Relaxed structures: MnGe2Cl6

One point defect at a time was put into MnGe2Cl6: Cl vacancy (1-fold site); H interstitial. The perfect cell has 27 atoms. Its lattice was held, and the atoms relaxed.

MnGe2Cl6 (C2/m), spin-polarized, relaxed in rev-vdW-DF2 (VASP):
{"group": "C2/m", "cell": {"a": 13.549, "b": 3.794, "c": 8.182, "beta": 91.51}, "sites": [["Cl", "4i", 0.0293, 0, 0.2946], ["Cl", "4i", 0.1252, 0.5, 0.9511], ["Cl", "4i", 0.2463, 0, 0.6788], ["Ge", "4i", 0.1227, 0.5, 0.6458], ["Mn", "2a", 0, 0, 0]]}

MnGe2Cl6 (C2/m), spin-polarized, relaxed in r2SCAN+rVV10 (VASP):
{"group": "C2/m", "cell": {"a": 13.592, "b": 3.778, "c": 8.154, "beta": 93.26}, "sites": [["Cl", "4i", 0.0348, 0, 0.2952], ["Cl", "4i", 0.1246, 0.5, 0.9492], ["Cl", "4i", 0.2385, 0, 0.6774], ["Ge", "4i", 0.1172, 0.5, 0.6469], ["Mn", "2a", 0, 0, 0]]}

A neutral Cl vacancy (1-fold site) in MnGe2Cl6 (C2/m), 27-atom cell, spin-polarized, relaxed in rev-vdW-DF2 (VASP):
26
Lattice="0.8282 0 -8.1399 -6.7192 5.6916 -0.8627 6.7192 5.6916 0.8627" pbc="T T T"
Mn 0.838 0.147 -8.121
Mn 0.838 7.442 -8.121
Cl 2.461 9.486 -7.544
Cl 2.349 2.019 -7.421
Cl 2.349 5.57 -7.421
Cl -2.745 5.818 -5.982
Cl 0.224 7.679 -5.741
Ge 1.948 9.486 -5.198
Cl 3.974 7.463 -5.119
Cl 4.012 3.794 -5.023
Cl 6.943 5.601 -4.879
Ge 2.428 1.895 -4.809
Ge 2.428 5.694 -4.809
Ge -1.515 1.884 -3.161
Cl -6.147 5.617 -3.218
Ge -1.515 5.705 -3.161
Cl -3.128 3.794 -3.089
Cl -3.186 7.508 -2.997
Ge -1.228 9.486 -2.906
Cl 0.679 3.794 -2.714
Cl 0.572 7.663 -2.355
Cl 3.533 5.772 -2.134
Cl -1.613 1.998 -0.654
Cl -1.613 5.591 -0.654
Cl -1.666 9.486 -0.558
Mn 0.195 3.794 -0.379

A neutral H interstitial in MnGe2Cl6 (C2/m), 27-atom cell, spin-polarized, relaxed in rev-vdW-DF2 (VASP):
28
Lattice="0.8282 0 -8.1399 -6.7192 5.6916 -0.8627 6.7192 5.6916 0.8627" pbc="T T T"
Cl 2.285 1.777 -7.501
Cl 2.581 5.692 -7.528
Cl 2.285 9.607 -7.501
Mn 6.919 5.692 -7.021
H 5.39 5.692 -6.771
Cl -2.763 5.692 -6.032
Cl 0.263 3.912 -5.808
Cl 0.263 7.471 -5.808
Cl 3.896 3.655 -5.114
Ge 2.01 5.692 -5.106
Cl 3.896 7.728 -5.114
Ge 2.293 1.893 -4.99
Ge 2.293 9.49 -4.99
Cl 6.733 5.692 -4.719
Ge -1.443 5.692 -3.16
Ge -1.288 1.873 -3.088
Ge -1.288 9.51 -3.088
Cl -3.094 3.909 -3.049
Cl -6.339 5.692 -3.019
Cl -3.094 7.474 -3.049
Cl 0.747 3.723 -2.392
Cl 0.747 7.66 -2.392
Cl 3.735 5.692 -2.184
Cl -1.72 2.105 -0.638
Cl -1.511 5.692 -0.64
Cl -1.72 9.278 -0.638
Mn 0.133 3.795 -0.067
Mn 0.133 7.588 -0.067

A neutral H interstitial in MnGe2Cl6 (C2/m), 27-atom cell, spin-polarized, relaxed in r2SCAN+rVV10 (VASP):
28
Lattice="0.7002 0 -8.1234 -6.7269 5.6666 -0.9674 6.7269 5.6666 0.9674" pbc="T T T"
Cl 2.462 5.667 -7.455
Cl 2.12 1.738 -7.441
Cl 2.12 9.595 -7.441
Mn 6.784 5.667 -6.879
H 5.217 5.667 -6.684
Cl -2.88 5.667 -6.11
Cl 0.119 3.929 -5.808
Cl 0.119 7.405 -5.808
Cl 3.75 3.552 -5.068
Ge 1.729 5.667 -5.093
Cl 3.75 7.781 -5.068
Ge 2.214 1.853 -4.937
Ge 2.214 9.481 -4.937
Cl 6.499 5.667 -4.596
Ge -1.491 5.667 -3.176
Ge -1.247 1.841 -3.082
Cl -3.088 3.939 -3.082
Cl -6.357 5.667 -3.135
Cl -3.088 7.394 -3.082
Ge -1.247 9.493 -3.082
Cl 0.822 3.673 -2.386
Cl 0.822 7.66 -2.386
Cl 3.804 5.667 -2.11
Cl -1.712 2.115 -0.686
Cl -1.475 5.667 -0.681
Cl -1.712 9.218 -0.686
Mn 0.167 3.782 -0.089
Mn 0.167 7.551 -0.089
